Relaxed structures: ZnWO4

Films of ZnWO4 with (001) faces were cut to different thicknesses. Each has the bulk's composition, and bare surfaces. Indices refer to the conventional cell of the ordered crystal (P21/c). On the tetragonal axes of the simpler crystal in which Zn and W aren't told apart, (001) is of the type {101}. The in-plane lattice was held at the bulk's, and all atoms relaxed.

ZnWO4 (P21/c), relaxed in r2SCAN:
{"group": "P2_1/c", "cell": {"a": 5.542, "b": 4.674, "c": 5.565, "beta": 112.38}, "sites": [["O", "4e", 0.1814, 0.1892, 0.3836], ["O", "4e", 0.3668, 0.7205, 0.6831], ["W", "2d", 0.5, 0, 0.5], ["Zn", "2a", 0, 0, 0]]}

ZnWO4 (P21/c), relaxed in r2SCAN+rVV10:
{"group": "P2_1/c", "cell": {"a": 5.523, "b": 4.652, "c": 5.558, "beta": 112.33}, "sites": [["O", "4e", 0.1813, 0.1916, 0.3829], ["O", "4e", 0.3652, 0.7225, 0.6839], ["W", "2d", 0.5, 0, 0.5], ["Zn", "2a", 0, 0, 0]]}

The (001) surface of ZnWO4 (P21/c), 5.1 Å film, relaxed in r2SCAN:
12
Lattice="5.5419 0 0 0 4.6746 0 0 0 17.4621" pbc="T T F"
O 1.916 0.981 6.576
O 4.819 1.532 6.765
Zn 3.433 0.219 7.5
W 0.832 1.997 7.532
O 2.074 3.35 7.898
O 4.971 3.607 8.285
O 0.812 1.269 9.177
O 3.71 1.013 9.564
W 4.952 4.335 9.93
Zn 2.35 2.556 9.962
O 0.964 3.87 10.697
O 3.867 3.318 10.886

The (001) surface of ZnWO4 (P21/c), 5.1 Å film, relaxed in PBEsol:
12
Lattice="5.5341 0 0 0 4.6687 0 0 0 17.4621" pbc="T T F"
O 1.905 0.969 6.583
O 4.808 1.524 6.769
Zn 3.419 0.248 7.531
W 0.823 1.996 7.545
O 2.084 3.344 7.909
O 4.98 3.591 8.275
O 0.795 1.257 9.187
O 3.691 1.009 9.553
Zn 2.356 2.582 9.931
W 4.952 4.33 9.917
O 0.967 3.858 10.693
O 3.87 3.304 10.879

The (001) surface of ZnWO4 (P21/c), 5.1 Å film, relaxed in r2SCAN+rVV10:
12
Lattice="5.5228 0 0 0 4.6519 0 0 0 17.4621" pbc="T T F"
O 1.896 0.972 6.57
O 4.786 1.527 6.767
Zn 3.412 0.219 7.508
W 0.82 1.99 7.531
O 2.073 3.335 7.904
O 4.958 3.586 8.287
O 0.806 1.26 9.175
O 3.691 1.009 9.558
W 4.943 4.316 9.931
Zn 2.352 2.545 9.954
O 0.977 3.853 10.695
O 3.867 3.298 10.892

The (001) surface of ZnWO4 (P21/c), 7.7 Å film, relaxed in r2SCAN:
18
Lattice="5.5419 0 0 0 4.6746 0 0 0 20.0346" pbc="T T F"
O 1.844 1.055 6.555
O 4.759 1.706 6.716
Zn 3.426 0.234 7.46
W 0.787 2.127 7.469
O 2.067 3.424 7.741
O 5.05 3.747 8.387
O 0.804 1.322 9.133
O 3.627 0.971 9.415
W 5.132 0 10.017
Zn 2.362 2.337 10.017
O 1.096 3.704 10.62
O 3.919 3.353 10.901
O 5.215 0.927 11.647
O 2.656 1.25 12.293
W 3.936 2.548 12.566
Zn 1.297 4.441 12.575
O 5.505 2.969 13.318
O 2.88 3.619 13.479

The (001) surface of ZnWO4 (P21/c), 7.7 Å film, relaxed in PBEsol:
18
Lattice="5.5341 0 0 0 4.6687 0 0 0 20.0346" pbc="T T F"
O 1.809 1.067 6.549
O 4.723 1.694 6.746
Zn 3.391 0.269 7.461
W 0.765 2.147 7.482
O 2.07 3.435 7.736
O 5.057 3.74 8.388
O 0.797 1.326 9.138
O 3.613 0.968 9.416
W 5.125 0 10.017
Zn 2.358 2.334 10.017
O 1.103 3.701 10.619
O 3.919 3.343 10.896
O 5.193 0.929 11.647
O 2.647 1.234 12.299
W 3.951 2.521 12.553
Zn 1.325 4.399 12.573
O 5.527 2.975 13.289
O 2.907 3.602 13.485

The (001) surface of ZnWO4 (P21/c), 7.7 Å film, relaxed in r2SCAN+rVV10:
18
Lattice="5.5228 0 0 0 4.6519 0 0 0 20.0346" pbc="T T F"
O 1.818 1.055 6.547
O 4.72 1.692 6.732
Zn 3.402 0.241 7.46
W 0.771 2.125 7.473
O 2.065 3.411 7.755
O 5.034 3.721 8.39
O 0.804 1.311 9.131
O 3.612 0.968 9.412
W 5.115 0 10.017
Zn 2.353 2.326 10.017
O 1.095 3.684 10.623
O 3.903 3.34 10.903
O 5.196 0.931 11.645
O 2.642 1.241 12.28
W 3.935 2.527 12.562
Zn 1.305 4.411 12.574
O 5.509 2.96 13.303
O 2.888 3.597 13.488

The (001) surface of ZnWO4 (P21/c), 10.3 Å film, relaxed in r2SCAN:
24
Lattice="5.5419 0 0 0 4.6746 0 0 0 22.6072" pbc="T T F"
O 1.884 1.011 6.442
O 4.782 1.62 6.688
Zn 3.419 0.228 7.36
W 0.836 2.03 7.416
O 1.998 3.414 7.61
O 4.975 3.666 8.312
O 0.821 1.278 9.09
O 3.663 0.981 9.401
W 4.997 4.467 9.912
Zn 2.277 2.2 10.213
O 1.087 3.784 10.56
O 3.953 3.369 10.944
O 5.252 1.032 11.663
O 2.576 1.447 12.048
Zn 1.386 4.537 12.394
W 4.208 2.13 12.695
O 0 3.318 13.206
O 2.842 3.615 13.517
O 4.23 1.329 14.295
O 1.665 1.077 14.997
Zn 0.244 2.565 15.248
W 2.827 4.367 15.191
O 4.423 3.957 15.919
O 1.779 3.348 16.165

The (001) surface of ZnWO4 (P21/c), 10.3 Å film, relaxed in PBEsol:
24
Lattice="5.5341 0 0 0 4.6687 0 0 0 22.6072" pbc="T T F"
O 1.826 1.009 6.451
O 4.732 1.611 6.728
Zn 3.367 0.253 7.384
W 0.8 2.049 7.441
O 2.007 3.409 7.624
O 4.989 3.656 8.32
O 0.805 1.275 9.107
O 3.638 0.967 9.409
W 4.995 4.467 9.922
Zn 2.274 2.197 10.212
O 1.092 3.769 10.561
O 3.953 3.351 10.955
O 5.239 1.017 11.652
O 2.565 1.435 12.046
Zn 1.384 4.531 12.395
W 4.197 2.133 12.686
O 0.02 3.302 13.198
O 2.853 3.609 13.5
O 4.202 1.322 14.287
O 1.651 1.074 14.983
Zn 0.291 2.587 15.224
W 2.858 4.383 15.167
O 4.46 3.945 15.879
O 1.832 3.343 16.156

The (001) surface of ZnWO4 (P21/c), 10.3 Å film, relaxed in r2SCAN+rVV10:
24
Lattice="5.5228 0 0 0 4.6519 0 0 0 22.6072" pbc="T T F"
O 1.85 1.006 6.445
O 4.738 1.611 6.706
Zn 3.386 0.229 7.374
W 0.813 2.027 7.429
O 1.997 3.396 7.639
O 4.958 3.64 8.321
O 0.812 1.263 9.096
O 3.642 0.979 9.401
W 4.979 4.449 9.918
Zn 2.268 2.193 10.209
O 1.083 3.758 10.564
O 3.932 3.358 10.957
O 5.242 1.032 11.651
O 2.567 1.432 12.043
Zn 1.382 4.519 12.399
W 4.194 2.123 12.689
O 0.008 3.305 13.206
O 2.839 3.589 13.511
O 4.215 1.314 14.286
O 1.654 1.07 14.969
Zn 0.265 2.555 15.233
W 2.837 4.353 15.179
O 4.435 3.937 15.901
O 1.8 3.332 16.162

The (001) surface of ZnWO4 (P21/c), 10.3 Å film, relaxed in HSE06:
24
Lattice="5.5666 0 0 0 4.6971 0 0 0 22.6072" pbc="T T F"
O 1.956 1.003 6.458
O 4.872 1.649 6.644
Zn 3.494 0.216 7.344
W 0.882 2.011 7.403
O 1.976 3.421 7.577
O 4.987 3.694 8.318
O 0.831 1.288 9.085
O 3.706 0.986 9.406
W 5.019 4.488 9.91
Zn 2.286 2.21 10.219
O 1.082 3.825 10.554
O 3.984 3.392 10.935
O 5.262 1.043 11.672
O 2.598 1.476 12.053
Zn 1.394 4.558 12.388
W 4.227 2.14 12.698
O 5.54 3.335 13.201
O 2.848 3.637 13.522
O 4.259 1.345 14.289
O 1.703 1.072 15.031
W 2.797 4.359 15.204
Zn 0.185 2.564 15.264
O 4.374 3.998 15.963
O 1.724 3.352 16.149
